Relaxed structures: Hf2Si

The amount of Cd in Hf2Si was varied, by putting it in place of one Si atom in cells of 24 and 12 atoms. In each cell the atoms and the lattice relaxed.

Hf2Si (I4/mcm), relaxed in N12 (VASP):
{"group": "I4/mcm", "cell": {"a": 6.49, "c": 5.164}, "sites": [["Hf", "8h", 0.1585, 0.3415, 0.5], ["Si", "4a", 0, 0, 0.25]]}

Cd substituting for Si in Hf2Si (I4/mcm), 12.5% Cd, relaxed in r2SCAN (our DFT code):
{"group": "I422", "cell": {"a": 9.34, "c": 10.424}, "sites": [["Cd", "2a", 0, 0, 0], ["Hf", "16k", 0.0929, 0.2501, 0.3748], ["Hf", "16k", 0.0961, 0.2553, 0.8705], ["Si", "2b", 0, 0, 0.5], ["Si", "4c", 0, 0.5, 0], ["Si", "4d", 0, 0.5, 0.25], ["Si", "4e", 0, 0, 0.2536]]}

Cd substituting for Si in Hf2Si (I4/mcm), 12.5% Cd, relaxed in PBEsol (VASP):
{"group": "I422", "cell": {"a": 9.26, "c": 10.37}, "sites": [["Cd", "2a", 0, 0, 0], ["Hf", "16k", 0.0928, 0.2502, 0.3748], ["Hf", "16k", 0.096, 0.2552, 0.8703], ["Si", "2b", 0, 0, 0.5], ["Si", "4c", 0, 0.5, 0], ["Si", "4d", 0, 0.5, 0.25], ["Si", "4e", 0, 0, 0.2535]]}

Cd substituting for Si in Hf2Si (I4/mcm), 12.5% Cd, relaxed in N12 (VASP):
{"group": "I422", "cell": {"a": 9.224, "c": 10.436}, "sites": [["Cd", "2a", 0, 0, 0], ["Hf", "16k", 0.0914, 0.2499, 0.3757], ["Hf", "16k", 0.0932, 0.2548, 0.8714], ["Si", "2b", 0, 0, 0.5], ["Si", "4c", 0, 0.5, 0], ["Si", "4d", 0, 0.5, 0.25], ["Si", "4e", 0, 0, 0.2533]]}

Cd substituting for Si in Hf2Si (I4/mcm), 12.5% Cd, relaxed in HSE06 (our DFT code):
{"group": "I422", "cell": {"a": 9.382, "c": 10.427}, "sites": [["Cd", "2a", 0, 0, 0], ["Hf", "16k", 0.0931, 0.25, 0.3744], ["Hf", "16k", 0.0967, 0.2553, 0.8705], ["Si", "2b", 0, 0, 0.5], ["Si", "4c", 0, 0.5, 0], ["Si", "4d", 0, 0.5, 0.25], ["Si", "4e", 0, 0, 0.2532]]}

Cd substituting for Si in Hf2Si (I4/mcm), 25% Cd, relaxed in r2SCAN (our DFT code):
{"group": "P422", "cell": {"a": 6.623, "c": 5.293}, "sites": [["Cd", "1b", 0, 0, 0.5], ["Hf", "8p", 0.161, 0.3516, 0.7618], ["Si", "1a", 0, 0, 0], ["Si", "1c", 0.5, 0.5, 0], ["Si", "1d", 0.5, 0.5, 0.5]]}

Cd substituting for Si in Hf2Si (I4/mcm), 25% Cd, relaxed in PBEsol (VASP):
{"group": "P422", "cell": {"a": 6.567, "c": 5.26}, "sites": [["Cd", "1b", 0, 0, 0.5], ["Hf", "8p", 0.1607, 0.3514, 0.7619], ["Si", "1a", 0, 0, 0], ["Si", "1c", 0.5, 0.5, 0], ["Si", "1d", 0.5, 0.5, 0.5]]}

Cd substituting for Si in Hf2Si (I4/mcm), 25% Cd, relaxed in N12 (VASP):
{"group": "P422", "cell": {"a": 6.543, "c": 5.292}, "sites": [["Cd", "1b", 0, 0, 0.5], ["Hf", "8p", 0.1622, 0.3488, 0.7573], ["Si", "1a", 0, 0, 0], ["Si", "1c", 0.5, 0.5, 0], ["Si", "1d", 0.5, 0.5, 0.5]]}

Cd substituting for Si in Hf2Si (I4/mcm), 25% Cd, relaxed in LDA (GPAW):
{"group": "P422", "cell": {"a": 6.515, "c": 5.216}, "sites": [["Cd", "1b", 0, 0, 0.5], ["Hf", "8p", 0.1603, 0.351, 0.7608], ["Si", "1a", 0, 0, 0], ["Si", "1c", 0.5, 0.5, 0], ["Si", "1d", 0.5, 0.5, 0.5]]}

Cd substituting for Si in Hf2Si (I4/mcm), 25% Cd, relaxed in HSE06 (our DFT code):
{"group": "P422", "cell": {"a": 6.653, "c": 5.301}, "sites": [["Cd", "1b", 0, 0, 0.5], ["Hf", "8p", 0.1606, 0.3519, 0.7634], ["Si", "1a", 0, 0, 0], ["Si", "1c", 0.5, 0.5, 0], ["Si", "1d", 0.5, 0.5, 0.5]]}
